Ru2HfVN4 (R3m)

Ru2HfVN4 was built from Cr2HfVN4 (R3m; itself made from HfN by substitution) by replacing Cr by Al, then replacing Al by Ru.

Method
The geometry is from PBEsol (Quantum ESPRESSO, 45 Ry cutoff) under symmetry constraints. Single-point runs followed with r2SCAN (VASP). Values from the machine-learned potential PET-OMat-S follow a separate relaxation.

Computing times, on virtual CPUs of a shared Intel Xeon server
Method | k-points | One run
PBEsol (Quantum ESPRESSO) | 14×14×14 | 5.2 min on 16 CPUs
r2SCAN (VASP) | 14×14×14 | not given
v2-sregTM (VASP) | 14×14×14 | not given
PET-OMat-S | n/a | under 1 s on 1 CPU
PBEsol+DMFT (w2dynamics) | 12×12×12 | not given
One run is the wall time to compute the 8-atom cell from scratch, at fixed geometry with those k-points, plus any analysis of its bands, orbitals and charges, which differs between methods. DMFT's k-points and times are for primitive cells, which can have fewer atoms, and one run covers its bands and all the iterations of its loop.

A machine-learned potential finds that this structure, once disturbed, distorts and gains at least 50 meV per atom. The spins were started parallel, and another order may lie lower.

Structure
The crystal is trigonal (R3m). Its primitive cell in JSON:
{"lattice_angstrom": [[3.1491, 0.0, 0.0], [-1.5745, -2.7272, 0.0], [0.0, 1.8181, -9.2809]], "species": ["N", "N", "N", "N", "V", "Ru", "Ru", "Hf"], "fractional": [[0.623, 0.2459, 0.8689], [0.8807, 0.7613, 0.642], [0.1335, 0.267, 0.4005], [0.38, 0.7601, 0.1401], [0.238, 0.4759, 0.7139], [0.5016, 0.0032, 0.5048], [0.7437, 0.4873, 0.231], [0.9996, 0.9992, 0.9988]]}

Stability
At 0 K, PET-OMat-S finds no imaginary vibration in a supercell of 32 atoms.

Properties
Property | PBEsol | PET-OMat-S | r2SCAN
Formation energy (eV/atom) | −0.533 | −0.443 | n/a
Spin moment per atom (μB) | 0.12 | n/a | 0.12
Volume per atom (Å³) | 9.96 | 10.19 | n/a
Bulk modulus (GPa) | n/a | 232 | n/a

It has no band gap in PBEsol, and the states at the Fermi level are mainly V d and Ru d. Dynamical mean-field theory (PBEsol+DMFT in w2dynamics; U = 4.8 eV and J = 0.62 eV on Ru d; U = 5.8 eV and J = 0.64 eV on V d; a static U of 6 eV on N p) describes the paramagnet at 600 K. Such results depend on U and J, and some true Mott insulators stay metals. The paramagnet is a metal whose quasiparticles are damped, so its mass enhancement is rough. It has a mass enhancement of 1.8 and unscreened d moments of up to 0.8 μB.